Crystal record: LaAuAs (P63/mmc)

The starting structure is a calculated one from the Alexandria database (agm002136275).

How was it computed?
PBEsol: plane-wave DFT (our DFT code), gave the structure
HSE06: hybrid DFT (our DFT code), at the PBEsol geometry
SevenNet-l3i5: machine-learned potential, relaxed for itself

Computing times, on virtual CPUs of a shared AMD EPYC server
Method | k-points | One run
PBEsol (our DFT code) | 9×9×4 | 24 s on 1 CPU
r2SCAN (VASP) | 9×9×4 | not given
HSE06 (our DFT code) | 9×9×4 | 36 s on 6 CPUs
SevenNet-l3i5 | n/a | under 1 s on 1 CPU
One run is the wall time to compute the 6-atom cell from scratch, at fixed geometry with those k-points, plus any analysis of its bands, orbitals and charges, which differs between methods.

PBEsol: This metal's phonons change too much with the k-mesh or smearing to give. HSE06 tends to make a metal's bands too wide and its moments too large, so a GGA is often nearer to measurement. The density of states is a broadened average over interpolated bands, and can be 20% or more from the value at the Fermi level itself.

Where are the atoms?
data_LaAuAs
_symmetry_space_group_name_H-M 'P63/mmc'
_symmetry_Int_Tables_number 194
_cell_length_a 4.377
_cell_length_b 4.377
_cell_length_c 8.349
_cell_angle_alpha 90
_cell_angle_beta 90
_cell_angle_gamma 120
loop_
_atom_site_label
_atom_site_fract_x
_atom_site_fract_y
_atom_site_fract_z
As1 0.6667 0.3333 0.25
La1 0 0 0
Au1 0.3333 0.6667 0.25

What does the calculation predict?
Property | Method and value
Formation energy (eV/atom) | PBEsol gives −0.994, SevenNet-l3i5 gives −1.062
Volume per atom (Å³) | PBEsol gives 23.08, SevenNet-l3i5 gives 23.99
Bulk modulus (GPa) | PBEsol gives 93, SevenNet-l3i5 gives 70
Density of states at E_F (states/eV per atom) | PBEsol gives 0.87, HSE06 gives 0.65
Shear modulus (GPa) | PBEsol gives 42, SevenNet-l3i5 gives 26
Debye temperature from elasticity (K) | PBEsol gives 241, SevenNet-l3i5 gives 192

It has no band gap in PBEsol, and the states at the Fermi level are mainly La d. It has none in HSE06 either. PBEsol in the program GPAW has no result, as it didn't converge within the allowed steps.

What is known of its stability?
At 0 K, SevenNet-l3i5 finds it unstable, with imaginary vibration at the zone centre (down to 47i cm⁻¹).